Relaxed structures: NaS

A uniaxial stress strained NaS along [0001]. Positive strain is tensile. The atoms and the rest of the lattice relaxed, so that the only stress is the imposed one.

NaS (P63/mmc), -1% uniaxial strain along [0001], relaxed in PBE (VASP):
{"group": "P6_3/mmc", "cell": {"a": 4.513, "c": 10.175}, "sites": [["Na", "2a", 0, 0, 0], ["Na", "2c", "1/3", "2/3", 0.25], ["S", "4f", "1/3", "2/3", 0.6435]]}

NaS (P63/mmc), -0.5% uniaxial strain along [0001], relaxed in PBE (VASP):
{"group": "P6_3/mmc", "cell": {"a": 4.51, "c": 10.226}, "sites": [["Na", "2a", 0, 0, 0], ["Na", "2c", "1/3", "2/3", 0.25], ["S", "4f", "1/3", "2/3", 0.644]]}

NaS (P63/mmc), +0.5% uniaxial strain along [0001], relaxed in PBE (VASP):
{"group": "P6_3/mmc", "cell": {"a": 4.504, "c": 10.329}, "sites": [["Na", "2a", 0, 0, 0], ["Na", "2c", "1/3", "2/3", 0.25], ["S", "4f", "1/3", "2/3", 0.6449]]}

NaS (P63/mmc), +1% uniaxial strain along [0001], relaxed in PBE (VASP):
{"group": "P6_3/mmc", "cell": {"a": 4.502, "c": 10.38}, "sites": [["Na", "2a", 0, 0, 0], ["Na", "2c", "1/3", "2/3", 0.25], ["S", "4f", "1/3", "2/3", 0.6454]]}

NaS (P63/mmc), +1% uniaxial strain along [0001], other dimensions held, relaxed in PBE (VASP):
{"group": "P6_3/mmc", "cell": {"a": 4.507, "c": 10.38}, "sites": [["Na", "2a", 0, 0, 0], ["Na", "2c", "1/3", "2/3", 0.25], ["S", "4f", "1/3", "2/3", 0.6454]]}
